Crystal record: IrRhCo2 (Cm)

The starting structure is that of Co (Fm-3m), with 1/4 of the Co replaced by Rh and 1/4 of the Co replaced by Ir in one ordered arrangement.

We optimised the atoms and lattice with plane-wave PBEsol in GPAW, keeping the symmetry. We then ran TPSS (VASP) and optB86b-vdW (VASP) on the result. For comparison we relaxed it with the machine-learned potential PET-OMat-S.

Computing times, on virtual CPUs of a shared Intel Xeon server
Method | k-points | One run
PBEsol (GPAW) | 16×16×9 | 9.9 min on 8 CPUs
optB86b-vdW (VASP) | 16×16×9 | not given
TPSS (VASP) | 16×16×9 | not given
PET-OMat-S | n/a | under 1 s on 1 CPU
One run is the wall time to compute the 4-atom cell from scratch, at fixed geometry with those k-points, plus any analysis of its bands, orbitals and charges, which differs between methods.

The Fermi velocity is from interpolated bands, which at times puts it 10 to 20% too low. The density of states is a broadened average over interpolated bands, and can be 20% or more from the value at the Fermi level itself. The spins were started parallel, and another order may lie lower. The k-mesh alone can make changes of about 3% in the density of states, so its trend here is hardly resolved.

Formation energy (eV/atom): PBEsol gives 0.052, PET-OMat-S gives 0.043
Spin moment per atom (μB): PBEsol gives 0.61, TPSS gives 0.71, optB86b-vdW gives 0.55
Volume per atom (Å³): PBEsol gives 12.15, PET-OMat-S gives 12.59
Bulk modulus (GPa): PET-OMat-S gives 145
Density of states at E_F (states/eV per atom): PBEsol gives 1.44, TPSS gives 1.42, optB86b-vdW gives 1.45
Mean Fermi velocity (10⁵ m/s): PBEsol gives 3.1, TPSS gives 3.0, optB86b-vdW gives 3.1

It has no band gap in PBEsol, and the states at the Fermi level are mainly Co d and Rh d.

At 0 K, PET-OMat-S finds no imaginary vibration in a supercell of 64 atoms. In PBEsol it is unstable against its elements.

{"space_group": "Cm (No. 8)", "abc_angstrom": [8.58, 2.623, 4.4], "angles": [90, 100.86, 90], "sites": [["Co", "2a", 0.9979, 0, 0.9964], ["Co", "2a", 0.2539, 0, 0.7556], ["Rh", "2a", 0.5013, 0, 0.5064], ["Ir", "2a", 0.7469, 0, 0.2417]]}